Relaxed structures from a DFT study of interstitial Si in GeTe (R3m)

They can include metastable forms and reference structures, such as a clean host or a free molecule. Learned potentials proposed many of the starting structures, and made any amorphous part.

A periodic cell (Ge25SiTe25, charge +2), relaxed in r2SCAN+rVV10:
51
Lattice="0 0 -10.8076 10.4285 6.0209 -3.6025 0 -12.0418 -3.6025" pbc="T T T"
Te 10.412 -3.653 -16.595
Te 8.165 -7.323 -16.069
Ge 10.4 -1.2 -14.46
Ge 8.294 -4.826 -14.415
Ge 8.301 2.268 -14.375
Te 2.065 -6.022 -12.961
Te 4.183 -2.399 -12.973
Te 6.202 -6.028 -12.912
Te 8.341 -2.374 -12.931
Te 6.221 1.203 -12.948
Ge 4.125 -7.239 -10.899
Ge 2.07 -3.618 -10.901
Ge 6.187 -3.636 -10.918
Ge 8.325 -0.048 -10.857
Ge 4.152 -0.02 -10.826
Ge 6.214 3.582 -10.794
Ge 10.403 3.573 -10.815
Te 8.403 -4.762 -9.511
Te 2.064 -8.419 -9.357
Te 4.185 -4.837 -9.351
Te 2.052 -1.199 -9.392
Te 6.246 -1.224 -9.364
Te 0.022 -4.804 -9.345
Te 8.315 2.363 -9.311
Te 4.086 2.356 -9.239
Ge 8.528 4.918 -7.559
Ge 0.066 -9.591 -7.371
Ge 2.07 -6.028 -7.25
Ge 4.17 -2.446 -7.265
Ge 8.33 -2.435 -7.299
Ge 10.382 1.141 -7.315
Ge 6.231 1.165 -7.296
Ge 2.18 1.254 -7.321
Ge 6.136 -6.008 -7.152
Te 0.018 -7.226 -5.765
Te 4.172 -0.027 -5.758
Te 6.195 3.575 -5.783
Te 4.148 -7.262 -5.739
Te 2.118 -3.633 -5.733
Te 6.28 -3.602 -5.737
Te 0.008 0.004 -5.727
Te 8.334 0.02 -5.747
Si 8.481 4.868 -4.287
Ge 2.167 -1.171 -3.778
Ge 4.307 2.478 -3.808
Ge 4.124 -4.821 -3.654
Ge 2.062 -8.445 -3.615
Ge 6.249 -1.227 -3.643
Te 0.088 -2.387 -2.317
Te 2.073 1.197 -2.162
Ge 0.286 0.158 -0.26

A periodic cell (Ge25SiTe25, charge +4), relaxed in r2SCAN+rVV10:
51
Lattice="0 0 -10.8076 10.4285 6.0209 -3.6025 0 -12.0418 -3.6025" pbc="T T T"
Ge 8.29 -4.888 -14.745
Ge 10.399 -1.184 -14.681
Ge 2.128 -8.452 -14.388
Te 8.349 -2.397 -13.091
Te 6.278 -6.053 -12.979
Te 4.205 -2.43 -12.984
Te 6.247 1.167 -12.993
Te 0.015 -9.675 -12.921
Te 2.12 -6.028 -12.915
Te 8.317 4.754 -12.924
Si 10.427 -3.66 -12.343
Ge 4.424 -7.128 -11.147
Ge 10.368 3.337 -11.062
Ge 2.08 -3.696 -10.872
Ge 6.238 -3.634 -10.899
Ge 8.283 -0.07 -10.898
Ge 6.257 3.542 -10.901
Ge 4.216 -0.109 -10.799
Te 2.088 -8.474 -9.44
Te 0.032 -4.855 -9.376
Te 4.228 -4.841 -9.392
Te 8.382 2.379 -9.384
Te 2.144 -1.258 -9.323
Te 6.324 -1.26 -9.329
Te 4.224 2.366 -9.313
Te 8.331 -4.869 -9.178
Ge 2.126 1.1 -7.469
Ge 2.084 -6.096 -7.283
Ge 4.078 -2.488 -7.324
Ge 6.222 1.164 -7.276
Ge 8.354 4.745 -7.286
Ge 6.156 -6.128 -7.245
Ge 8.249 -2.481 -7.199
Ge 10.396 1.226 -7.197
Ge 0.053 -9.652 -6.417
Te 0.056 -0.072 -5.878
Te 2.093 -3.676 -5.785
Te 4.199 -0.028 -5.774
Te 6.303 3.597 -5.785
Te 4.167 -7.277 -5.718
Te 6.232 -3.678 -5.719
Te 8.365 0.004 -5.721
Te 0.015 -7.123 -5.634
Ge 6.026 -1.189 -3.852
Ge 4.151 -4.848 -3.699
Ge 2.033 -1.284 -3.696
Ge 8.267 2.295 -3.721
Ge 4.146 2.375 -3.678
Ge 10.359 5.905 -3.601
Te 0.027 -2.394 -2.124
Te 2.22 1.096 -2.032

A periodic cell (Ge25SiTe25), relaxed in r2SCAN+rVV10:
51
Lattice="0 0 -10.8076 10.4285 6.0209 -3.6025 0 -12.0418 -3.6025" pbc="T T T"
Ge 8.459 -4.942 -14.333
Te 6.267 1.107 -13.113
Te 0.125 -9.477 -13.041
Te 6.288 -6.079 -12.951
Te 2.164 -5.951 -13.02
Te 4.27 -2.422 -12.984
Te 8.442 -2.352 -12.993
Te 7.62 4.394 -13.044
Si 9.689 5.589 -12.45
Ge 4.172 -7.252 -10.933
Ge 0.025 -7.173 -10.889
Ge 2.056 -3.562 -10.92
Ge 6.313 -3.621 -10.902
Ge 4.261 0.008 -10.894
Ge 8.366 0.019 -10.94
Ge 6.13 3.536 -10.817
Ge 10.383 3.779 -10.731
Te 4.189 -4.777 -9.466
Te 2.097 -8.41 -9.361
Te 0.001 -4.703 -9.401
Te 2.286 -1.173 -9.421
Te 6.358 -1.178 -9.425
Te 8.409 -4.822 -9.313
Te 8.303 2.454 -9.345
Te 4.058 2.341 -9.206
Ge 6.069 -5.97 -7.464
Ge 2.031 -5.959 -7.344
Ge 8.374 -2.461 -7.327
Ge 4.225 -2.408 -7.291
Ge 2.153 1.232 -7.272
Ge 6.247 1.228 -7.339
Ge 8.412 4.839 -7.29
Ge 0.068 -9.619 -7.242
Te 4.092 -7.167 -5.913
Te 8.38 -0.009 -5.872
Te 0.044 -7.138 -5.789
Te 6.361 -3.666 -5.8
Te 2.185 -3.56 -5.799
Te 6.24 3.599 -5.802
Te 4.196 -0.002 -5.748
Te 0.035 0.019 -5.467
Ge 8.285 2.205 -3.864
Ge 4.174 2.406 -3.852
Ge 0.215 -11.908 -3.813
Ge 2.147 -8.353 -3.697
Ge 0.016 -4.778 -3.697
Ge 4.21 -4.811 -3.723
Ge 6.274 -1.293 -3.733
Ge 2.138 -1.163 -3.637
Te 2.208 1.269 -2.182
Te 0.036 -2.362 -2.11

A periodic cell (Ge25SiTe25, atomic moments summing to 1.2 μB), relaxed in r2SCAN+rVV10:
51
Lattice="0 0 -10.8076 10.4285 6.0209 -3.6025 0 -12.0418 -3.6025" pbc="T T T"
Te 10.412 -3.667 -16.588
Ge 10.389 -1.217 -14.504
Ge 8.284 -4.741 -14.379
Te 2.099 -6.028 -13
Te 4.234 -2.37 -12.964
Te 6.286 1.271 -12.957
Te 6.242 -6.009 -12.863
Te 8.402 -2.259 -12.873
Te 8.347 4.818 -12.037
Ge 4.111 -7.266 -10.986
Ge 2.035 -3.595 -10.925
Ge 6.186 -3.617 -10.949
Ge 4.096 -0.046 -10.884
Ge 8.291 -0.01 -10.9
Ge 6.184 3.561 -10.789
Te 8.44 -4.74 -9.478
Te 2.112 -8.402 -9.36
Te 4.178 -4.789 -9.417
Te 0.021 -4.731 -9.37
Te 2.038 -1.198 -9.384
Te 6.262 -1.197 -9.399
Te 8.354 2.383 -9.264
Te 4.086 2.354 -9.24
Ge 0.047 -9.622 -7.408
Ge 6.098 -5.979 -7.381
Ge 6.2 1.159 -7.381
Ge 8.359 4.818 -7.379
Ge 2.095 -6.057 -7.267
Ge 8.335 -2.469 -7.322
Ge 4.143 -2.443 -7.304
Ge 10.396 1.133 -7.349
Ge 2.092 1.202 -7.314
Ge 0.04 -2.504 -7.179
Te 6.224 3.587 -5.904
Te 0.065 -7.197 -5.76
Te 6.344 -3.641 -5.766
Te 4.214 0.002 -5.756
Te 8.373 -0.016 -5.815
Te 4.249 -7.233 -5.749
Te 2.247 -3.646 -5.673
Te 0.074 0.038 -5.669
Ge 2.128 -1.183 -3.804
Ge 8.301 2.25 -3.78
Ge 4.152 2.396 -3.78
Ge 2.012 -8.483 -3.674
Ge 4.141 -4.864 -3.694
Ge 6.236 -1.187 -3.662
Si 8.28 4.781 -3.682
Te 0.122 -2.371 -2.275
Te 2.149 1.234 -2.222
Ge 0.004 -0.006 -0.391

A periodic cell (Ge25SiTe25, charge -2), relaxed in r2SCAN+rVV10:
51
Lattice="0 0 -10.8076 10.4285 6.0209 -3.6025 0 -12.0418 -3.6025" pbc="T T T"
Te 10.427 -3.641 -16.542
Te 8.474 -7.146 -15.469
Ge 10.368 -1.265 -14.586
Ge 8.206 -4.664 -14.404
Te 2.113 -6.035 -13.007
Te 4.243 -2.344 -12.929
Te 8.432 -2.21 -12.856
Te 6.322 1.297 -12.922
Te 6.23 -5.982 -12.837
Ge 4.116 -7.3 -11.017
Ge 6.11 -3.59 -10.977
Ge 8.254 0.015 -10.959
Ge 2.04 -3.588 -10.912
Ge 4.09 -0.064 -10.912
Ge 6.216 3.584 -10.819
Te 8.432 -4.754 -9.49
Te 4.121 -4.748 -9.439
Te 6.258 -1.178 -9.403
Te 2.136 -8.395 -9.332
Te 0.018 -4.702 -9.346
Te 2.064 -1.201 -9.342
Te 4.13 2.376 -9.217
Te 8.364 2.363 -9.233
Ge 0.05 -9.662 -7.424
Ge 6.153 -6.01 -7.443
Ge 4.094 -2.439 -7.379
Ge 10.378 1.056 -7.374
Ge 6.173 1.184 -7.412
Ge 8.35 4.817 -7.401
Ge 8.347 -2.469 -7.313
Ge 2.099 1.206 -7.295
Ge 2.112 -6.082 -7.25
Ge 0.064 -2.602 -7.207
Te 6.23 3.594 -5.908
Te 8.381 -0.084 -5.838
Te 0.098 -7.205 -5.726
Te 4.289 -7.222 -5.719
Te 6.368 -3.664 -5.747
Te 2.304 -3.644 -5.655
Te 4.233 0.018 -5.73
Te 0.138 0.075 -5.617
Ge 10.267 5.919 -4.079
Ge 4.141 -4.912 -3.764
Ge 2.092 -1.153 -3.827
Ge 8.31 2.3 -3.832
Ge 4.115 2.368 -3.834
Ge 1.998 -8.477 -3.7
Ge 6.219 -1.162 -3.644
Si 8.202 4.728 -3.476
Te 0.104 -2.365 -2.287
Te 2.161 1.241 -2.219

A periodic cell (Ge25SiTe25, charge -1, atomic moments summing to 0.6 μB), relaxed in r2SCAN+rVV10:
51
Lattice="0 0 -10.8076 10.4285 6.0209 -3.6025 0 -12.0418 -3.6025" pbc="T T T"
Te 10.425 -3.637 -16.526
Ge 10.382 -1.273 -14.569
Ge 8.218 -4.668 -14.402
Te 2.105 -6.014 -12.991
Te 6.312 1.279 -12.95
Te 4.255 -2.353 -12.944
Te 8.435 -2.238 -12.865
Te 6.243 -5.991 -12.849
Te 8.464 4.881 -11.935
Ge 4.107 -7.29 -11.021
Ge 6.134 -3.608 -10.977
Ge 2.017 -3.583 -10.907
Ge 4.097 -0.078 -10.876
Ge 8.27 0.005 -10.916
Ge 6.215 3.581 -10.838
Te 8.452 -4.744 -9.475
Te 4.15 -4.778 -9.446
Te 6.273 -1.194 -9.387
Te 2.127 -8.381 -9.344
Te 0.017 -4.704 -9.346
Te 2.072 -1.2 -9.324
Te 4.118 2.371 -9.249
Te 8.364 2.378 -9.25
Ge 0.057 -9.654 -7.425
Ge 6.105 -6.008 -7.414
Ge 4.093 -2.427 -7.366
Ge 10.374 1.09 -7.373
Ge 6.178 1.17 -7.418
Ge 8.352 4.819 -7.391
Ge 2.099 -6.066 -7.266
Ge 8.336 -2.49 -7.302
Ge 2.095 1.203 -7.293
Ge 0.072 -2.598 -7.204
Te 6.224 3.591 -5.917
Te 8.37 -0.04 -5.838
Te 0.092 -7.184 -5.738
Te 4.269 -7.223 -5.745
Te 6.368 -3.665 -5.74
Te 2.285 -3.624 -5.66
Te 4.238 0.001 -5.744
Te 0.127 0.068 -5.631
Ge 10.293 5.935 -4.066
Ge 2.098 -1.151 -3.827
Ge 8.286 2.258 -3.805
Ge 4.127 2.374 -3.817
Ge 1.983 -8.464 -3.668
Ge 4.144 -4.888 -3.713
Ge 6.226 -1.182 -3.665
Si 8.205 4.73 -3.552
Te 0.119 -2.353 -2.274
Te 2.167 1.246 -2.212

A periodic cell (Ge25SiTe25, charge +1, atomic moments summing to 0.6 μB), relaxed in r2SCAN+rVV10:
51
Lattice="0 0 -10.8076 10.4285 6.0209 -3.6025 0 -12.0418 -3.6025" pbc="T T T"
Te 10.414 -3.664 -16.586
Ge 10.404 -1.213 -14.483
Ge 8.319 -4.771 -14.381
Te 2.087 -6.008 -12.985
Te 4.236 -2.39 -12.972
Te 6.269 1.245 -12.985
Te 6.249 -6.021 -12.888
Te 8.39 -2.303 -12.897
Te 8.303 4.789 -12.193
Ge 4.105 -7.262 -10.972
Ge 2.011 -3.586 -10.929
Ge 6.219 -3.641 -10.928
Ge 8.313 -0.025 -10.855
Ge 4.116 -0.055 -10.84
Ge 6.191 3.568 -10.811
Te 8.445 -4.726 -9.461
Te 2.083 -8.4 -9.377
Te 4.207 -4.84 -9.4
Te 0.022 -4.749 -9.365
Te 2.04 -1.2 -9.377
Te 6.269 -1.221 -9.382
Te 4.071 2.345 -9.268
Te 8.343 2.395 -9.286
Ge 0.06 -9.593 -7.384
Ge 6.2 1.154 -7.372
Ge 8.356 4.821 -7.375
Ge 2.085 -6.036 -7.27
Ge 6.063 -5.961 -7.339
Ge 8.332 -2.49 -7.326
Ge 4.154 -2.432 -7.279
Ge 2.094 1.204 -7.302
Ge 10.393 1.178 -7.323
Ge 0.034 -2.458 -7.173
Te 6.202 3.573 -5.912
Te 0.054 -7.188 -5.762
Te 4.213 -7.243 -5.78
Te 6.331 -3.633 -5.763
Te 4.203 -0.022 -5.774
Te 8.345 0.037 -5.796
Te 2.206 -3.634 -5.693
Te 0.053 0.025 -5.67
Si 8.316 4.799 -3.867
Ge 2.155 -1.18 -3.784
Ge 4.179 2.41 -3.767
Ge 4.142 -4.84 -3.654
Ge 6.25 -1.205 -3.668
Ge 8.303 2.206 -3.739
Ge 2.016 -8.46 -3.637
Te 0.132 -2.369 -2.259
Te 2.145 1.233 -2.214
Ge 0.087 0.045 -0.342

A periodic cell (Ge25SiTe25, charge +3, atomic moments summing to 0.6 μB), relaxed in r2SCAN+rVV10:
51
Lattice="0 0 -10.8076 10.4285 6.0209 -3.6025 0 -12.0418 -3.6025" pbc="T T T"
Ge 8.229 -4.927 -14.684
Ge 2.136 -8.446 -14.414
Te 8.338 -2.395 -13.106
Te 6.259 -6.066 -12.974
Te 4.205 -2.432 -12.995
Te 6.25 1.173 -12.995
Te 0.014 -9.672 -12.928
Te 2.129 -6.029 -12.921
Te 8.325 4.749 -12.919
Ge 0.008 -7.203 -11.082
Ge 4.334 -7.181 -11.072
Ge 10.375 3.376 -11.04
Ge 2.081 -3.687 -10.87
Ge 6.239 -3.651 -10.893
Ge 8.296 -0.077 -10.911
Ge 6.256 3.555 -10.918
Ge 4.213 -0.094 -10.807
Te 2.138 -8.446 -9.491
Te 0.035 -4.851 -9.377
Te 4.224 -4.841 -9.382
Te 8.378 2.383 -9.392
Te 2.146 -1.256 -9.337
Te 6.328 -1.261 -9.338
Te 4.227 2.373 -9.318
Te 8.287 -4.893 -9.125
Si 0.008 -9.676 -8.744
Ge 2.146 1.13 -7.48
Ge 2.088 -6.097 -7.282
Ge 4.085 -2.492 -7.326
Ge 6.232 1.161 -7.272
Ge 8.341 4.75 -7.283
Ge 6.181 -6.113 -7.246
Ge 8.251 -2.49 -7.205
Ge 10.41 1.215 -7.203
Ge 0.015 -9.674 -6.416
Te 0.05 -0.085 -5.899
Te 2.1 -3.674 -5.788
Te 4.201 -0.025 -5.777
Te 6.304 3.594 -5.776
Te 4.163 -7.277 -5.7
Te 6.23 -3.667 -5.714
Te 8.369 0.006 -5.735
Te 0.017 -7.126 -5.631
Ge 6.065 -1.202 -3.833
Ge 4.163 -4.855 -3.715
Ge 2.034 -1.273 -3.704
Ge 8.269 2.304 -3.722
Ge 4.145 2.377 -3.678
Ge 10.351 5.913 -3.604
Te 0.029 -2.39 -2.13
Te 2.221 1.099 -2.027

A periodic cell (Ge25SiTe25, charge +4), relaxed in r2SCAN+rVV10:
51
Lattice="0 0 -10.8076 10.4285 6.0209 -3.6025 0 -12.0418 -3.6025" pbc="T T T"
Te 8.325 -7.211 -16.533
Ge 6.162 -8.416 -14.47
Ge 8.495 -4.831 -14.412
Ge 10.345 -1.253 -14.446
Ge 5.094 -4.276 -14.308
Te 1.987 -6.075 -13.101
Te 0.028 -9.66 -12.926
Te 4.169 -9.57 -12.908
Te 6.469 -6.015 -12.859
Te 8.385 -2.378 -12.926
Te 4.279 -2.214 -12.856
Te 10.418 1.205 -12.931
Te 6.254 1.269 -12.917
Ge 10.16 3.622 -10.981
Ge 4.133 -7.271 -10.809
Ge 10.38 -3.668 -10.844
Ge 2.038 -3.627 -10.809
Ge 8.266 -0.006 -10.844
Ge 6.263 -3.615 -10.73
Ge 4.179 0.036 -10.738
Te 8.278 2.431 -9.369
Te 2.079 -8.438 -9.327
Te 6.264 -8.406 -9.3
Te 4.183 -4.809 -9.281
Te 8.366 -4.817 -9.257
Te 2.114 -1.207 -9.299
Te 6.265 -1.18 -9.26
Te 10.377 -1.229 -9.336
Ge 1.897 -6.128 -7.449
Ge 6.189 -6.016 -7.308
Ge 4.15 -2.482 -7.308
Ge 8.509 -2.318 -7.297
Ge 10.239 1.23 -7.295
Ge 2.054 1.113 -7.241
Ge 6.188 1.18 -7.226
Ge 8.376 4.803 -7.136
Te 4.128 -7.28 -5.812
Te 2.021 -3.617 -5.812
Te 6.282 -3.602 -5.757
Te 0.053 -0.03 -5.71
Te 4.176 -0.023 -5.726
Te 8.33 0.038 -5.724
Si 3.222 -5.364 -4.367
Ge 4.044 2.168 -3.784
Ge 2.012 -8.606 -3.697
Ge 2.053 -1.286 -3.66
Ge 6.316 -1.06 -3.605
Ge 8.251 2.424 -3.641
Ge 10.385 5.966 -3.619
Te 2.064 1.146 -2.169
Te 0.053 -2.434 -2.099

A periodic cell (Ge25SiTe25, charge +4), relaxed in r2SCAN+rVV10:
51
Lattice="0 0 -10.8076 10.4285 6.0209 -3.6025 0 -12.0418 -3.6025" pbc="T T T"
Te 10.345 -3.569 -16.64
Te 8.317 -7.215 -16.517
Ge 6.464 -8.28 -14.524
Ge 8.181 -4.758 -14.481
Ge 10.396 -1.252 -14.5
Ge 6.304 -1.177 -14.343
Te 10.303 -6.065 -13.024
Te 4.199 -9.591 -12.914
Te 2.107 -6.005 -12.929
Te 6.261 -5.941 -12.925
Te 8.406 -2.389 -12.914
Te 4.199 -2.338 -12.888
Te 6.304 1.247 -12.854
Ge 1.216 -11.318 -11.501
Ge 1.986 -3.823 -10.967
Ge 4.106 0.005 -10.894
Ge 10.372 3.483 -10.874
Ge 8.287 -7.228 -10.827
Ge 4.278 -7.051 -10.832
Ge 6.18 -3.564 -10.843
Ge 10.394 -3.601 -10.8
Ge 8.315 -0.015 -10.823
Si 3.112 -10.21 -10.696
Te 0.004 -4.856 -9.364
Te 2.062 -1.259 -9.44
Te 6.325 -8.361 -9.316
Te 2.223 -8.255 -9.299
Te 8.353 -4.775 -9.316
Te 4.192 -4.727 -9.305
Te 6.261 -1.152 -9.323
Te 8.388 2.415 -9.32
Ge 10.275 -6.081 -7.432
Ge 8.094 -2.352 -7.358
Ge 4.096 -2.364 -7.294
Ge 6.203 -5.988 -7.219
Ge 6.427 1.248 -7.226
Ge 10.409 1.151 -7.244
Ge 4.204 -9.59 -7.117
Ge 2.107 -5.947 -7.134
Te 6.202 -3.539 -5.752
Te 2.11 -10.791 -5.668
Te 0.044 -7.193 -5.687
Te 2.114 -3.517 -5.705
Te 8.402 0.02 -5.707
Te 4.365 0.085 -5.691
Te 4.202 -7.16 -5.643
Ge 2.031 -8.459 -3.685
Ge 4.12 -4.795 -3.619
Ge 2.051 -1.2 -3.589
Ge 8.321 2.389 -3.624
Te 0.011 -2.38 -2.111

A periodic cell (Ge25SiTe25, charge +3, atomic moments summing to 0.6 μB), relaxed in r2SCAN+rVV10:
51
Lattice="0 0 -10.8076 10.4285 6.0209 -3.6025 0 -12.0418 -3.6025" pbc="T T T"
Te 8.401 -7.145 -16.568
Te 10.409 -3.585 -16.464
Ge 8.433 -4.719 -14.463
Ge 6.198 -8.424 -14.405
Ge 10.426 -1.163 -14.443
Te 10.4 1.268 -12.963
Te 4.147 -9.619 -12.911
Te 2.051 -5.993 -12.91
Te 6.257 -5.979 -12.92
Te 4.183 -2.349 -12.932
Te 8.357 -2.349 -12.924
Te 6.274 1.275 -12.935
Ge 4.252 -7.139 -11.164
Ge 6.256 -3.553 -10.955
Ge 8.366 -7.194 -10.942
Ge 1.909 -3.549 -10.939
Ge 4.136 -0.017 -10.872
Ge 8.292 0.036 -10.852
Ge 2.08 -10.804 -10.841
Ge 0.083 0.048 -10.83
Te 4.131 -4.688 -9.549
Te 6.258 -1.17 -9.365
Te 0.021 -11.992 -9.324
Te 2.102 -8.378 -9.312
Te 8.301 -4.795 -9.301
Te 2.098 -1.165 -9.34
Te 10.389 -1.165 -9.326
Te 8.365 2.454 -9.329
Ge 4.999 -6.715 -7.913
Ge 0.236 -9.453 -7.43
Ge 4.138 -2.402 -7.31
Ge 6.189 1.064 -7.344
Ge 10.364 1.244 -7.263
Ge 1.967 -6.014 -7.173
Si 6.984 -5.559 -7.239
Ge 0.044 -2.388 -7.204
Ge 8.395 -2.294 -7.229
Te 6.316 3.569 -5.949
Te 6.315 -3.538 -5.767
Te 4.174 0.003 -5.757
Te 10.426 3.657 -5.76
Te 2.063 -10.831 -5.727
Te 2.12 -3.568 -5.73
Te 8.346 0.055 -5.73
Te 3.963 -7.301 -5.477
Ge 2.054 -1.204 -3.652
Ge 8.303 2.444 -3.703
Ge 2.022 -8.43 -3.604
Ge 4.113 -4.814 -3.601
Ge 6.259 -1.117 -3.598
Ge 4.081 2.351 -3.576

A periodic cell (Ge25SiTe25, charge +3, atomic moments summing to 0.6 μB), relaxed in r2SCAN+rVV10:
51
Lattice="0 0 -10.8076 10.4285 6.0209 -3.6025 0 -12.0418 -3.6025" pbc="T T T"
Ge 8.346 -4.86 -14.591
Ge 10.407 -1.282 -14.454
Te 6.225 -5.974 -13.164
Te 0.032 -9.653 -12.908
Te 2.112 -6.038 -12.937
Te 4.224 -2.419 -12.942
Te 8.37 -2.438 -12.931
Te 6.245 1.166 -12.926
Te 8.35 4.809 -12.92
Ge 8.39 -0.222 -10.963
Ge 6.326 3.625 -11.008
Ge 2.144 -3.713 -10.851
Ge 4.21 -0.014 -10.864
Ge 4.074 -7.32 -10.752
Ge 6.214 -3.541 -10.812
Ge 7.269 -6.661 -10.688
Te 8.421 2.397 -9.44
Te 2.051 -8.485 -9.331
Te 0.031 -4.831 -9.343
Te 4.181 -4.811 -9.303
Te 2.114 -1.214 -9.326
Te 6.314 -1.178 -9.33
Te 4.205 2.408 -9.316
Te 8.364 -4.69 -9.223
Si 9.216 4.331 -7.917
Ge 0.114 -2.468 -7.459
Ge 2.355 1.22 -7.469
Ge 2.053 -6.101 -7.29
Ge 4.176 -2.448 -7.287
Ge 0.019 -9.727 -7.24
Ge 6.183 -6.073 -7.178
Ge 8.314 -2.399 -7.194
Ge 6.295 1.158 -7.23
Te 0.021 -7.289 -5.761
Te 2.129 -3.63 -5.799
Te 0.042 -0.024 -5.774
Te 4.243 -0.012 -5.777
Te 4.143 -7.261 -5.707
Te 6.274 -3.602 -5.72
Te 8.391 0.004 -5.704
Te 6.104 3.505 -5.531
Ge 0.042 -5.006 -3.682
Ge 4.021 -4.797 -3.731
Ge 6.277 -1.275 -3.661
Ge 2.236 -1.22 -3.682
Ge 2.096 -8.499 -3.641
Ge 4.121 2.34 -3.617
Ge 8.287 2.337 -3.608
Te 0.126 -2.46 -2.277
Te 2.091 1.153 -2.059
Ge 0.043 0.003 -0.063

A periodic cell (Ge25SiTe25, charge +2), relaxed in r2SCAN+rVV10:
51
Lattice="0 0 -10.8076 10.4285 6.0209 -3.6025 0 -12.0418 -3.6025" pbc="T T T"
Te 10.259 -3.63 -16.027
Ge 4.124 -4.909 -14.406
Ge 8.367 -4.842 -14.391
Ge 10.357 -1.222 -14.376
Ge 8.364 2.308 -14.438
Te 4.138 -9.639 -12.979
Te 2.042 -6.099 -12.967
Te 8.387 4.813 -12.972
Te 4.158 -2.436 -12.941
Te 8.297 -2.423 -12.86
Te 6.295 1.205 -12.943
Te 6.17 -6.092 -12.815
Ge 4.284 -7.21 -10.946
Ge 2.061 -3.727 -10.86
Ge 6.138 -3.615 -10.89
Ge 8.304 -0.052 -10.873
Ge 4.196 -0.026 -10.927
Si 0.014 -0.572 -10.8
Ge 6.21 3.546 -10.806
Ge 10.413 3.528 -10.821
Te 8.189 -4.883 -9.403
Te 2.095 -1.217 -9.378
Te 2.085 -8.43 -9.284
Te 0.009 -4.79 -9.272
Te 4.136 -4.819 -9.315
Te 6.255 -1.211 -9.319
Te 8.337 2.381 -9.344
Te 10.413 5.983 -9.262
Ge 0.229 -9.556 -7.524
Ge 6.379 -5.996 -7.409
Ge 2.098 -6.03 -7.269
Ge 10.407 1.049 -7.318
Ge 6.224 1.131 -7.253
Ge 8.291 4.762 -7.305
Ge 4.187 -2.497 -7.224
Ge 2.038 1.153 -7.184
Ge 8.272 -2.437 -7.08
Te 0.038 -7.175 -5.787
Te 4.17 -7.244 -5.717
Te 6.227 -3.656 -5.698
Te 2.108 -3.629 -5.72
Te 4.2 -0.025 -5.702
Te 8.349 0.019 -5.708
Te 6.258 3.596 -5.748
Te 10.421 3.675 -5.672
Ge 0.071 -10.233 -4.27
Ge 2.283 -8.361 -3.914
Ge 4.327 2.418 -3.808
Ge 2.085 -1.281 -3.678
Ge 6.216 -1.254 -3.636
Te 2.28 1.198 -2.357

A periodic cell (Ge25SiTe25, charge +1, atomic moments summing to 0.6 μB), relaxed in r2SCAN+rVV10:
51
Lattice="0 0 -10.8076 10.4285 6.0209 -3.6025 0 -12.0418 -3.6025" pbc="T T T"
Te 8.348 -7.166 -16.451
Te 10.391 -3.551 -16.51
Si 8.268 -0.053 -15.044
Ge 6.181 -8.454 -14.467
Ge 4.099 -4.882 -14.379
Ge 8.299 -4.883 -14.407
Ge 10.365 -1.213 -14.293
Ge 8.316 2.338 -14.275
Te 4.088 -9.611 -13.009
Te 2.028 -6.01 -12.908
Te 6.236 -6.048 -12.925
Te 4.03 -2.483 -12.801
Te 8.303 -2.464 -12.816
Te 6.183 1.205 -12.808
Ge 6.189 -3.67 -10.894
Ge 10.377 -3.668 -10.871
Ge 2.115 -3.599 -10.87
Ge 4.093 -0.036 -10.896
Ge 8.348 0.002 -10.895
Ge 4.146 -7.266 -10.81
Te 8.32 -4.89 -9.41
Te 6.196 -1.235 -9.432
Te 8.38 2.464 -9.406
Te 0.02 -12.027 -9.306
Te 4.176 -4.843 -9.308
Te 2.061 -1.183 -9.307
Te 2.141 -8.45 -9.249
Te 0.067 -4.778 -9.16
Ge 8.293 -2.7 -7.416
Ge 5.976 1.31 -7.422
Ge 2.12 -6.015 -7.302
Ge 0.026 -2.393 -7.307
Ge 4.229 -2.376 -7.319
Ge 8.302 4.691 -7.273
Ge 4.093 -9.639 -7.202
Ge 6.208 -6.035 -7.223
Ge 10.377 -6.04 -7.205
Ge 2.049 1.162 -7.226
Te 8.34 0.003 -6.643
Te 0.068 -7.211 -5.805
Te 2.162 -3.565 -5.787
Te 2.05 -10.833 -5.724
Te 4.188 -7.205 -5.702
Te 6.279 -3.576 -5.73
Te 4.21 0.013 -5.734
Te 6.289 3.558 -5.708
Te 10.4 3.562 -5.702
Ge 0.201 -4.706 -3.912
Ge 1.952 -8.403 -3.668
Ge 1.992 -1.24 -3.567
Ge 6.201 -1.233 -3.627

A periodic cell (Ge25SiTe25, charge +1, atomic moments summing to 0.6 μB), relaxed in r2SCAN+rVV10:
51
Lattice="0 0 -10.8076 10.4285 6.0209 -3.6025 0 -12.0418 -3.6025" pbc="T T T"
Te 8.302 -7.214 -16.5
Te 10.412 -3.587 -16.499
Ge 8.17 -4.723 -14.523
Ge 10.379 -1.218 -14.437
Ge 4.158 -4.96 -14.345
Te 10.415 -5.963 -13.033
Te 6.304 -6.037 -12.902
Te 4.118 -2.505 -12.937
Te 8.284 -2.379 -12.927
Te 10.39 1.178 -12.891
Te 2.093 -6.109 -12.789
Te 6.196 1.175 -12.831
Ge 2.095 -10.783 -10.982
Ge 10.418 3.67 -10.973
Ge 6.251 -3.634 -10.886
Ge 4.225 0.02 -10.93
Ge 8.363 0.075 -10.885
Ge 6.312 3.59 -10.855
Ge 4.164 -7.255 -10.826
Ge 2.034 -3.625 -10.785
Ge 10.35 -3.496 -10.836
Te 6.31 -1.171 -9.377
Te 2.106 -8.445 -9.35
Te 4.206 -4.812 -9.343
Te 8.339 -4.767 -9.312
Te 2.095 -1.191 -9.329
Te 4.186 2.385 -9.328
Te 8.399 2.439 -9.294
Ge 4.266 -2.301 -7.526
Ge 2.07 -6.15 -7.319
Ge 6.385 1.258 -7.344
Ge 4.165 -9.607 -7.197
Ge 6.212 -6.015 -7.243
Ge 10.374 -6.012 -7.193
Ge 8.268 -2.397 -7.184
Ge 8.327 4.809 -7.159
Te 2.252 -3.547 -6.141
Te 4.216 0.036 -5.83
Te 2.047 -10.79 -5.735
Te 0.028 -7.155 -5.703
Te 4.181 -7.229 -5.718
Te 6.224 -3.597 -5.726
Te 6.275 3.605 -5.725
Te 8.266 -0.027 -5.603
Te 10.224 3.585 -5.365
Ge 2.062 -0.555 -4.186
Ge 6.282 -1.107 -3.74
Ge 2.03 -8.441 -3.595
Si 1.888 -2.87 -3.599
Ge 8.301 2.405 -3.617
Ge 0.131 -4.696 -3.431
